Orthorhombic Ta6Te3S from first principles

Ta6Te3S was modelled from Ta3Te2 (I4/mmm) by replacing 25% of the Te by S in an ordered pattern.

How was it computed?
VASP relaxed the cell in r2SCAN+D3(BJ), with PBE PAW potentials (S, Te, Ta_pv), a 450 eV cutoff, Gaussian smearing of 0.1 eV. A copy was also relaxed with rev-vdW-DF2 (VASP).

Computing times, on virtual CPUs of a shared Intel Xeon server
Method | k-points | One run
r2SCAN+D3(BJ) (VASP) | 6×6×6 | not given
r2SCAN+D3(BJ) (GPAW) | 6×6×6 | 4 min on 8 CPUs
rev-vdW-DF2 (VASP) | 6×6×6 | not given
One run is the wall time to compute the 10-atom cell from scratch, at fixed geometry with those k-points, plus any analysis of its bands, orbitals and charges, which differs between methods.

The formation energy's elemental references include the S8 molecule. The density of states is a broadened average over interpolated bands, and can be 20% or more from the value at the Fermi level itself.

What does the calculation predict?
Property | r2SCAN+D3(BJ) | rev-vdW-DF2
Formation energy (eV/atom) | −0.391 | −0.341
Volume per atom (Å³) | 21.44 | 21.68
Density of states within 0.4 eV of E_F (states/eV per atom) | 0.56 | 0.59

It has no band gap in r2SCAN+D3(BJ), and the states at the Fermi level are mainly Ta d.

What is known of its stability?
Its r2SCAN+D3(BJ) energy of mixing from Ta3Te2 and Ta3S2 in the I4/mmm structure is +11 meV/atom.

Where are the atoms?
The crystal is orthorhombic (Amm2). Its primitive cell in fractional coordinates:
a, b, c = 4.823, 4.825, 9.522 Å; α, β, γ = 75.33°, 90°, 90°
S 0 0.8609 0.2781
Te 0.5 0.3263 0.3474
Te 0.5 0.6645 0.671
Te 0 0.1645 0.671
Ta 0 0.0003 0.9995
Ta 0.5 0.4969 0.0063
Ta 0 0.5799 0.8401
Ta 0.5 0.0798 0.8404
Ta 0.5 0.9135 0.1731
Ta 0 0.4135 0.1731